Computed properties of Tl2SbBi (I-42d)

Tl2SbBi was modelled from In2SbBi (I-42d) by replacing In by Tl.

We optimised the atoms and lattice with plane-wave r2SCAN in our DFT code, keeping the symmetry. For comparison we relaxed it with PBEsol (our DFT code).

Computing times, on virtual CPUs of a shared AMD EPYC server
Method | k-points | One run
r2SCAN (our DFT code) | 8×8×8 | 3 min on 1 CPU
PBEsol (our DFT code) | 8×8×8 | 1.9 min on 1 CPU
SCAN (VASP) | 8×8×8 | not given
TASK (VASP) | 8×8×8 | not given
HSE06 (our DFT code) | 8×8×8 | 94 s on 16 CPUs
One run is the wall time to compute the 8-atom cell from scratch, at fixed geometry with those k-points, plus any analysis of its bands, orbitals and charges, which differs between methods.

For the thermal conductivity, force constants were fitted to randomly displaced supercells, with k-meshes of their own, for the phonons' Boltzmann equation with three-phonon, four-phonon and isotope scattering. The crystal is perfect, ordered and at its 0 K volume, and conduction and scattering by electrons are left out. With r2SCAN or PBEsol, half of about 90 measured crystals came within a fifth and nine in ten within a factor of 2, not counting the softest and most anharmonic, for which no value is given. Heat that tunnels between modes is added, by Wigner's formula. Where a gap was too narrow for Born charges, long-range dipole forces are left out, which in tests changed a value by up to about 10%. Where vibrations are sensitive to thermal motion, as here, PBEsol has typically come out a sixth too low. A random alloy can conduct several times less than an ordered one, and tens of times less if its masses differ widely. A learned potential lacks long-range dipole forces, and is typically 10 to 25% from DFT.

The crystal is tetragonal (I-42d). Its primitive cell in fractional coordinates:
a, b, c = 8.324, 8.324, 8.324 Å; α, β, γ = 131.75°, 131.75°, 70.62°
Tl 0.616 0.625 0.491
Tl 0.375 0.866 0.991
Tl 0.134 0.125 0.509
Tl 0.875 0.384 0.009
Sb 0.25 0.75 0.5
Sb 0.5 0.5 0
Bi 0.75 0.25 0.5
Bi 0 0 0

At 0 K, r2SCAN finds no imaginary vibration at the zone centre, though PBEsol finds a vibration that is very soft or unstable. In r2SCAN it is unstable against its elements.

Property | r2SCAN | PBEsol
Formation energy (eV/atom) | 0.128 | 0.204
Volume per atom (Å³) | 39.31 | 38.49
Mean lattice thermal conductivity at 300 K (W/(m K)) | 0.65 | 0.44

It has no band gap in r2SCAN, and the states at the Fermi level are mainly Bi p and Sb p. It has none in HSE06 either. With a new fit of force constants to other supercells, with denser k-meshes, and a denser mesh of phonons, r2SCAN gives a mean lattice thermal conductivity at 300 K of 0.90 W/(m K).